TiMoTe4 (Pmmn)

This crystal was modelled from ZrMoS4 (Pmmn; itself made from MoS2 by substitution) by replacing S by Te, then replacing Zr by Ti.

How was it computed?
r2SCAN+rVV10: meta-GGA DFT (our DFT code), gave the structure
HSE06: hybrid DFT (our DFT code), at the r2SCAN+rVV10 geometry
rVV10: plane-wave DFT (our DFT code), relaxed for itself

Computing times, on virtual CPUs of a shared AMD EPYC server
Method | k-points | One run
r2SCAN+rVV10 (our DFT code) | 8×2×5 | 1.8 min on 2 CPUs
rVV10 (our DFT code) | 8×2×5 | 93 s on 1 CPU
r2SCAN (our DFT code) | 8×2×5 | 1.7 min on 2 CPUs
SCAN+rVV10 (VASP) | 8×2×5 | not given
HSE06 (our DFT code) | 8×2×5 | 5.3 min on 6 CPUs
One run is the wall time to compute the 12-atom cell from scratch, at fixed geometry with those k-points, plus any analysis of its bands, orbitals and charges, which differs between methods.

HSE06 tends to make a metal's bands too wide and its moments too large, so a GGA is often nearer to measurement. The density of states is a broadened average over interpolated bands, and can be 20% or more from the value at the Fermi level itself.

Where are the atoms?
The crystal is orthorhombic (Pmmn). Its primitive cell in JSON:
{"lattice_angstrom": [[3.6171, 0.0, 0.0], [0.0, 13.7522, 0.0], [0.0, 0.0, 6.3728]], "species": ["Te", "Te", "Te", "Te", "Te", "Te", "Te", "Te", "Ti", "Ti", "Mo", "Mo"], "fractional": [[0.0, 0.1286, 0.0846], [0.5, 0.3714, 0.9154], [0.0, 0.8714, 0.0846], [0.5, 0.6286, 0.9154], [0.5, 0.1286, 0.5779], [0.0, 0.3714, 0.4221], [0.5, 0.8714, 0.5779], [0.0, 0.6286, 0.4221], [0.0, 0.5, 0.0854], [0.5, 0.0, 0.9146], [0.5, 0.5, 0.5804], [0.0, 0.0, 0.4196]]}

What does the calculation predict?
Formation energy (eV/atom): r2SCAN+rVV10 gives −0.456, rVV10 gives −0.313
Volume per atom (Å³): r2SCAN+rVV10 gives 26.42, rVV10 gives 27.33
Bulk modulus (GPa): rVV10 gives 38
Density of states within 0.4 eV of E_F (states/eV per atom): r2SCAN+rVV10 gives 0.64, HSE06 gives 0.42, rVV10 gives 0.77

It has no band gap in r2SCAN+rVV10, and the states at the Fermi level are mainly Mo d, Te p and Ti d. It has none in HSE06 either.

What is known of its stability?
At 0 K, r2SCAN+rVV10 finds no imaginary vibration at the zone centre.